Relaxed structures: TiNiCu2

In TiNiCu2, every Ni atom was replaced by Al, Rh or Ir. Each began in the structure of TiNiCu2, and the atoms and the lattice relaxed within its symmetry.

TiNiCu2 (P4/nmm), relaxed in optPBE-vdW (VASP):
{"group": "P4/nmm", "origin": 2, "cell": {"a": 3.127, "c": 10.618}, "sites": [["Cu", "2c", 0.25, 0.25, 0.0594], ["Cu", "2c", 0.25, 0.25, 0.5569], ["Ni", "2c", 0.25, 0.25, 0.3096], ["Ti", "2c", 0.25, 0.25, 0.8026]]}

TiNiCu2 (P4/nmm), relaxed in LDA (SIESTA):
{"group": "P4/nmm", "origin": 2, "cell": {"a": 3.01, "c": 10.343}, "sites": [["Cu", "2c", 0.25, 0.25, 0.0591], ["Cu", "2c", 0.25, 0.25, 0.557], ["Ni", "2c", 0.25, 0.25, 0.3116], ["Ti", "2c", 0.25, 0.25, 0.803]]}

TiAlCu2 (P4/nmm), relaxed in PBEsol (our DFT code):
{"group": "P4/nmm", "origin": 2, "cell": {"a": 2.914, "c": 12.618}, "sites": [["Al", "2c", 0.25, 0.25, 0.3291], ["Cu", "2c", 0.25, 0.25, 0.0532], ["Cu", "2c", 0.25, 0.25, 0.5551], ["Ti", "2c", 0.25, 0.25, 0.8174]]}

TiAlCu2 (P4/nmm), relaxed in optPBE-vdW (VASP):
{"group": "P4/nmm", "origin": 2, "cell": {"a": 2.879, "c": 13.59}, "sites": [["Al", "2c", 0.25, 0.25, 0.3273], ["Cu", "2c", 0.25, 0.25, 0.0555], ["Cu", "2c", 0.25, 0.25, 0.5567], ["Ti", "2c", 0.25, 0.25, 0.8135]]}

TiAlCu2 (P4/nmm), relaxed in HSE06 (our DFT code):
{"group": "P4/nmm", "origin": 2, "cell": {"a": 2.893, "c": 13.21}, "sites": [["Al", "2c", 0.25, 0.25, 0.3267], ["Cu", "2c", 0.25, 0.25, 0.0548], ["Cu", "2c", 0.25, 0.25, 0.5563], ["Ti", "2c", 0.25, 0.25, 0.8145]]}

TiAlCu2 (P4/nmm), relaxed in LDA (SIESTA):
{"group": "P4/nmm", "origin": 2, "cell": {"a": 2.872, "c": 12.485}, "sites": [["Al", "2c", 0.25, 0.25, 0.3298], ["Cu", "2c", 0.25, 0.25, 0.0532], ["Cu", "2c", 0.25, 0.25, 0.5549], ["Ti", "2c", 0.25, 0.25, 0.8172]]}

TiRhCu2 (P4/nmm), relaxed in PBEsol (our DFT code):
{"group": "P4/nmm", "origin": 2, "cell": {"a": 3.107, "c": 10.848}, "sites": [["Cu", "2c", 0.25, 0.25, 0.054], ["Cu", "2c", 0.25, 0.25, 0.5519], ["Rh", "2c", 0.25, 0.25, 0.3063], ["Ti", "2c", 0.25, 0.25, 0.8102]]}

TiRhCu2 (P4/nmm), relaxed in optPBE-vdW (VASP):
{"group": "P4/nmm", "origin": 2, "cell": {"a": 3.169, "c": 11.035}, "sites": [["Cu", "2c", 0.25, 0.25, 0.054], ["Cu", "2c", 0.25, 0.25, 0.552], ["Rh", "2c", 0.25, 0.25, 0.3042], ["Ti", "2c", 0.25, 0.25, 0.8094]]}

TiRhCu2 (P4/nmm), relaxed in HSE06 (our DFT code):
{"group": "P4/nmm", "origin": 2, "cell": {"a": 3.126, "c": 11.042}, "sites": [["Cu", "2c", 0.25, 0.25, 0.0536], ["Cu", "2c", 0.25, 0.25, 0.5523], ["Rh", "2c", 0.25, 0.25, 0.3016], ["Ti", "2c", 0.25, 0.25, 0.8091]]}

TiRhCu2 (P4/nmm), relaxed in LDA (SIESTA):
{"group": "P4/nmm", "origin": 2, "cell": {"a": 3.072, "c": 10.764}, "sites": [["Cu", "2c", 0.25, 0.25, 0.0533], ["Cu", "2c", 0.25, 0.25, 0.5519], ["Rh", "2c", 0.25, 0.25, 0.3063], ["Ti", "2c", 0.25, 0.25, 0.8111]]}

TiIrCu2 (P4/nmm), relaxed in PBEsol (our DFT code):
{"group": "P4/nmm", "origin": 2, "cell": {"a": 3.117, "c": 10.868}, "sites": [["Cu", "2c", 0.25, 0.25, 0.0534], ["Cu", "2c", 0.25, 0.25, 0.5515], ["Ir", "2c", 0.25, 0.25, 0.3076], ["Ti", "2c", 0.25, 0.25, 0.8114]]}

TiIrCu2 (P4/nmm), relaxed in optPBE-vdW (VASP):
{"group": "P4/nmm", "origin": 2, "cell": {"a": 3.179, "c": 11.061}, "sites": [["Cu", "2c", 0.25, 0.25, 0.053], ["Cu", "2c", 0.25, 0.25, 0.5513], ["Ir", "2c", 0.25, 0.25, 0.3045], ["Ti", "2c", 0.25, 0.25, 0.8105]]}

TiIrCu2 (P4/nmm), relaxed in HSE06 (our DFT code):
{"group": "P4/nmm", "origin": 2, "cell": {"a": 3.129, "c": 11.078}, "sites": [["Cu", "2c", 0.25, 0.25, 0.0531], ["Cu", "2c", 0.25, 0.25, 0.5514], ["Ir", "2c", 0.25, 0.25, 0.3028], ["Ti", "2c", 0.25, 0.25, 0.8103]]}

TiIrCu2 (P4/nmm), relaxed in LDA (SIESTA):
{"group": "P4/nmm", "origin": 2, "cell": {"a": 3.078, "c": 10.804}, "sites": [["Cu", "2c", 0.25, 0.25, 0.0531], ["Cu", "2c", 0.25, 0.25, 0.5517], ["Ir", "2c", 0.25, 0.25, 0.3069], ["Ti", "2c", 0.25, 0.25, 0.8127]]}

TiAlCu2 (P4/nmm), held on the lattice of TiNiCu2, relaxed in r2SCAN (our DFT code):
{"group": "P4/nmm", "origin": 2, "cell": {"a": 3.075, "c": 10.506}, "sites": [["Al", "2c", 0.25, 0.25, 0.326], ["Cu", "2c", 0.25, 0.25, 0.0576], ["Cu", "2c", 0.25, 0.25, 0.5614], ["Ti", "2c", 0.25, 0.25, 0.8223]]}

TiAlCu2 (P4/nmm), held on the lattice of TiNiCu2, relaxed in PBEsol (our DFT code):
{"group": "P4/nmm", "origin": 2, "cell": {"a": 3.065, "c": 10.43}, "sites": [["Al", "2c", 0.25, 0.25, 0.3254], ["Cu", "2c", 0.25, 0.25, 0.058], ["Cu", "2c", 0.25, 0.25, 0.5613], ["Ti", "2c", 0.25, 0.25, 0.8223]]}

TiAlCu2 (P4/nmm), held on the lattice of TiNiCu2, relaxed in optPBE-vdW (VASP):
{"group": "P4/nmm", "origin": 2, "cell": {"a": 3.127, "c": 10.62}, "sites": [["Al", "2c", 0.25, 0.25, 0.3252], ["Cu", "2c", 0.25, 0.25, 0.0585], ["Cu", "2c", 0.25, 0.25, 0.5622], ["Ti", "2c", 0.25, 0.25, 0.8218]]}

TiAlCu2 (P4/nmm), held on the lattice of TiNiCu2, relaxed in HSE06 (our DFT code):
{"group": "P4/nmm", "origin": 2, "cell": {"a": 3.084, "c": 10.602}, "sites": [["Al", "2c", 0.25, 0.25, 0.3245], ["Cu", "2c", 0.25, 0.25, 0.0569], ["Cu", "2c", 0.25, 0.25, 0.562], ["Ti", "2c", 0.25, 0.25, 0.8225]]}

TiAlCu2 (P4/nmm), held on the lattice of TiNiCu2, relaxed in LDA (SIESTA):
{"group": "P4/nmm", "origin": 2, "cell": {"a": 3.01, "c": 10.343}, "sites": [["Al", "2c", 0.25, 0.25, 0.3254], ["Cu", "2c", 0.25, 0.25, 0.0575], ["Cu", "2c", 0.25, 0.25, 0.5606], ["Ti", "2c", 0.25, 0.25, 0.8223]]}
